Crystal record: AgSb2Se4 (R-3m)

This crystal was derived from AgSb2Te4 (R-3m) by replacing Te by Se.

Method
We optimised the atoms and lattice with plane-wave r2SCAN+D3(BJ) in VASP, keeping the symmetry. For comparison we relaxed it with SCAN+rVV10 (VASP).

Computing times, on virtual CPUs of a shared Intel Xeon server
Method | k-points | One run
r2SCAN+D3(BJ) (VASP) | 9×9×9 | 3.5 min on 2 CPUs
SCAN+rVV10 (VASP) | 9×9×9 | 3 min on 4 CPUs
One run is the wall time to compute the 7-atom cell from scratch, at fixed geometry with those k-points, plus any analysis of its bands, orbitals and charges, which differs between methods.

SCAN+rVV10 is the meta-GGA SCAN with nonlocal correlation for dispersion forces. The density of states is a broadened average over interpolated bands, and can be 20% or more from the value at the Fermi level itself.

Structure
data_AgSb2Se4
_symmetry_space_group_name_H-M 'R-3m'
_symmetry_Int_Tables_number 166
_cell_length_a 3.972
_cell_length_b 3.972
_cell_length_c 37.854
_cell_angle_alpha 90
_cell_angle_beta 90
_cell_angle_gamma 120
loop_
_atom_site_label
_atom_site_fract_x
_atom_site_fract_y
_atom_site_fract_z
Ag1 0 0 0
Sb1 0 0 0.4214
Se1 0 0 0.1297
Se2 0 0 0.2922

Properties
Method | Formation energy (eV/atom) | Volume per atom (Å³) | Density of states at E_F (states/eV per atom)
r2SCAN+D3(BJ) | −0.242 | 24.63 | 0.44
SCAN+rVV10 | −0.199 | 24.88 | 0.45

It has no band gap in r2SCAN+D3(BJ), and the states at the Fermi level are mainly Se p. With 12×12×12 k-points in place of 9×9×9, r2SCAN+D3(BJ) gives a density of states at E_F of 0.40 states/eV per atom.